Relaxed structures: Cu6Al5

Biaxial strain was applied to Cu6Al5 in the (001) plane. Positive strain is tensile. The atoms and the rest of the lattice relaxed, so that the only stress is the imposed one.

Cu6Al5 (C2/c), +1% biaxial strain in the (001) plane, relaxed in PBEsol (VASP):
{"group": "C2/c", "cell": {"a": 10.602, "b": 6.767, "c": 8.982, "beta": 101.23}, "sites": [["Al", "4e", 0, 0.2101, 0.75], ["Al", "8f", 0.1144, 0.3356, 0.471], ["Al", "8f", 0.2152, 0.159, 0.1447], ["Cu", "4a", 0, 0, 0], ["Cu", "4e", 0, 0.1544, 0.25], ["Cu", "8f", 0.0992, 0.4733, 0.1984], ["Cu", "8f", 0.1948, 0.0068, 0.8912]]}

Cu6Al5 (C2/c), +2% biaxial strain in the (001) plane, relaxed in PBEsol (VASP):
{"group": "C2/c", "cell": {"a": 10.707, "b": 6.834, "c": 8.873, "beta": 101.75}, "sites": [["Al", "4e", 0, 0.2101, 0.25], ["Al", "8f", 0.1166, 0.3298, 0.9739], ["Al", "8f", 0.2148, 0.163, 0.6452], ["Cu", "4a", 0, 0, 0], ["Cu", "4e", 0, 0.1558, 0.75], ["Cu", "8f", 0.0986, 0.4736, 0.6988], ["Cu", "8f", 0.1947, 0.0077, 0.3904]]}

Cu6Al5 (C2/c), +3% biaxial strain in the (001) plane, relaxed in PBEsol (VASP):
{"group": "C2/c", "cell": {"a": 10.813, "b": 6.901, "c": 8.768, "beta": 102.34}, "sites": [["Al", "4e", 0, 0.2093, 0.75], ["Al", "8f", 0.1182, 0.3249, 0.4777], ["Al", "8f", 0.2137, 0.168, 0.145], ["Cu", "4a", 0, 0, 0], ["Cu", "4e", 0, 0.1581, 0.25], ["Cu", "8f", 0.0985, 0.4747, 0.2008], ["Cu", "8f", 0.1946, 0.0077, 0.8895]]}

Cu6Al5 (C2/c), +3% biaxial strain in the (001) plane, other dimensions held, relaxed in PBEsol (VASP):
{"group": "C2/c", "cell": {"a": 10.812, "b": 6.901, "c": 9.075, "beta": 101.1}, "sites": [["Al", "4e", 0, 0.2071, 0.75], ["Al", "8f", 0.1144, 0.3342, 0.4712], ["Al", "8f", 0.2138, 0.1625, 0.1444], ["Cu", "4a", 0, 0, 0], ["Cu", "4e", 0, 0.1567, 0.25], ["Cu", "8f", 0.0994, 0.4765, 0.1999], ["Cu", "8f", 0.1949, 0.0052, 0.8914]]}
